Relaxed structures: Ta2VC3

One point defect at a time was put into Ta2VC3: C vacancy (next to 5 Ta and 1 V); C vacancy (next to 2 Ta and 4 V). The perfect cell has 30 atoms. Its lattice was held, and the atoms relaxed.

A neutral C vacancy (next to 5 Ta and 1 V) in Ta2VC3 (I4/mmm), 30-atom cell, relaxed in PBEsol (VASP):
{"group": "I4", "cell": {"a": 6.896, "c": 13.105}, "sites": [["C", "2a", 0, 0, 0.4625], ["C", "2a", 0, 0, 0.7993], ["C", "8c", 0.0997, 0.3022, 0.6363], ["C", "8c", 0.1005, 0.2988, 0.9638], ["C", "8c", 0.1023, 0.2975, 0.2999], ["Ta", "2a", 0, 0, 0.6392], ["Ta", "2a", 0, 0, 0.9541], ["Ta", "8c", 0.1019, 0.3023, 0.4628], ["Ta", "8c", 0.1059, 0.3075, 0.1379], ["V", "2a", 0, 0, 0.3082], ["V", "8c", 0.1146, 0.3136, 0.7996]]}

A neutral C vacancy (next to 2 Ta and 4 V) in Ta2VC3 (I4/mmm), 30-atom cell, relaxed in PBEsol (VASP):
{"group": "I4/m", "cell": {"a": 6.896, "c": 13.105}, "sites": [["C", "4e", 0, 0, 0.3325], ["C", "8h", 0.1038, 0.2991, 0.5], ["C", "16i", 0.0999, 0.2989, 0.1627], ["Ta", "4e", 0, 0, 0.1705], ["Ta", "16i", 0.1033, 0.3028, 0.338], ["V", "2b", 0, 0, 0.5], ["V", "8h", 0.119, 0.3234, 0]]}
